Computed properties of AgAl2NbCo8 (P3m1)

AgAl2NbCo8 was built from TiTa2NbCo8 (P3m1; itself made from NbCo2 by substitution) by replacing Ta by Al, then replacing Ti by Ag.

We optimised the atoms and lattice with plane-wave PBEsol, keeping the symmetry. We then ran r2SCAN on the result. For comparison we relaxed it with the machine-learned potential PET-OMat-S.

Computing times, on virtual CPUs of a shared Intel Xeon (Granite Rapids) server
Method | k-points | One run
PBEsol | 7×7×4 | 73 s on 6 CPUs
r2SCAN | 7×7×4 | 5.5 min on 1 CPU
PET-OMat-S | n/a | under 1 s on 1 CPU
One run is the wall time to compute the 12-atom cell from scratch, at fixed geometry with those k-points, plus any analysis of its bands, orbitals and charges, which differs between methods.

The density of states is a broadened average over interpolated bands, and can be 20% or more from the value at the Fermi level itself. The spins were started parallel, and another order may lie lower.

data_AgAl2NbCo8
_symmetry_space_group_name_H-M 'P3m1'
_symmetry_Int_Tables_number 156
_cell_length_a 4.661
_cell_length_b 4.661
_cell_length_c 7.627
_cell_angle_alpha 90
_cell_angle_beta 90
_cell_angle_gamma 120
loop_
_atom_site_label
_atom_site_fract_x
_atom_site_fract_y
_atom_site_fract_z
Ag1 0 0 0.5607
Co1 0.3333 0.6667 0.4949
Co2 0.3333 0.6667 0.9982
Co3 0.504 0.0079 0.7533
Co4 0.163 0.3259 0.2451
Nb1 0.6667 0.3333 0.078
Al1 0.6667 0.3333 0.4473
Al2 0 0 0.9258

Formation energy (eV/atom): PBEsol gives −0.106, PET-OMat-S gives −0.091
Spin moment per atom (μB): PBEsol gives 0.61, r2SCAN gives 1.00
Volume per atom (Å³): PBEsol gives 11.96, PET-OMat-S gives 12.44
Bulk modulus (GPa): PET-OMat-S gives 159
Density of states within 0.4 eV of E_F (states/eV per atom): PBEsol gives 1.22, r2SCAN gives 0.86

It has no band gap in PBEsol, and the states at the Fermi level are mainly Co d.

At 0 K, PET-OMat-S finds no imaginary vibration in a supercell of 48 atoms.